Ta2Mo3Ni3 (Amm2)

This crystal was derived from Nb2Mo3Co3 (Amm2; itself made from NbCo3 by substitution) by replacing Nb by Ta, then replacing Co by Ni.

How was it computed?
PBE: plane-wave DFT (VASP), gave the structure
PET-OMat-S: machine-learned potential, relaxed for itself

Computing times, on virtual CPUs of a shared server
Method | k-points | One run
PBE (VASP) | 8×8×8 | 2.6 min on 4 CPUs
PET-OMat-S | n/a | under 1 s on 1 CPU
One run is the wall time to compute the 8-atom cell from scratch, at fixed geometry with those k-points, plus any analysis of its bands, orbitals and charges, which differs between methods.

A machine-learned potential finds that this structure, once disturbed, distorts and gains at least 52 meV per atom. The density of states is a broadened average over interpolated bands, and can be 20% or more from the value at the Fermi level itself. The properties listed below are for a state with no moment on Ni.

Where are the atoms?
The crystal is orthorhombic (Amm2). Its primitive cell in extended XYZ format, in Å:
8
Lattice="4.4314 0 0 0 2.606 5.1128 0 -2.606 5.1128" pbc="T T T"
Ni 0 0 8.614
Ni 2.216 -1.299 4.301
Ni 2.216 1.299 4.301
Ta 2.216 0 7.179
Ta 0 0 3.243
Mo 0 -1.228 5.775
Mo 2.216 0 1.715
Mo 0 1.228 5.775

What is known of its stability?
At 0 K, PET-OMat-S finds it unstable, with imaginary vibration at the zone centre (down to 44i cm⁻¹). In PBE it is unstable against its elements.

What does the calculation predict?
Formation energy (eV/atom): PBE gives 0.040, PET-OMat-S gives 0.043
Volume per atom (Å³): PBE gives 14.76, PET-OMat-S gives 14.69
Density of states at E_F (states/eV per atom): PBE gives 0.77

It has no band gap in PBE, and the states at the Fermi level are mainly Mo d and Ni d.